Relaxed structures: W4VN5

In W4VN5 at 3 GPa, every V atom was replaced by Al or Ta. Each began in the structure of W4VN5, and the atoms and the lattice relaxed at 3 GPa within its symmetry.

W4VN5 (I4/m), at 3 GPa, spin-polarized, relaxed in r2SCAN (VASP):
{"group": "I4/m", "cell": {"a": 6.913, "c": 4.218}, "sites": [["N", "2a", 0, 0, 0], ["N", "8h", 0.1213, 0.2791, 0.5], ["V", "2b", 0, 0, 0.5], ["W", "8h", 0.0841, 0.3294, 0]]}

W4AlN5 (I4/m), at 3 GPa, relaxed in PBEsol (VASP):
{"group": "I4/m", "cell": {"a": 6.789, "c": 4.196}, "sites": [["Al", "2b", 0, 0, 0.5], ["N", "2a", 0, 0, 0], ["N", "8h", 0.1117, 0.2651, 0.5], ["W", "8h", 0.0825, 0.3248, 0]]}

W4AlN5 (I4/m), at 3 GPa, relaxed in r2SCAN (VASP):
{"group": "I4/m", "cell": {"a": 6.838, "c": 4.203}, "sites": [["Al", "2b", 0, 0, 0.5], ["N", "2a", 0, 0, 0], ["N", "8h", 0.113, 0.2634, 0.5], ["W", "8h", 0.0821, 0.3277, 0]]}

W4TaN5 (I4/m), at 3 GPa, relaxed in PBEsol (VASP):
{"group": "I4/m", "cell": {"a": 7.078, "c": 4.113}, "sites": [["N", "2a", 0, 0, 0], ["N", "8h", 0.1403, 0.2645, 0.5], ["Ta", "2b", 0, 0, 0.5], ["W", "8h", 0.0583, 0.3096, 0]]}

W4TaN5 (I4/m), at 3 GPa, relaxed in r2SCAN (VASP):
{"group": "I4/m", "cell": {"a": 7.115, "c": 4.139}, "sites": [["N", "2a", 0, 0, 0], ["N", "8h", 0.1392, 0.2631, 0.5], ["Ta", "2b", 0, 0, 0.5], ["W", "8h", 0.0603, 0.3148, 0]]}
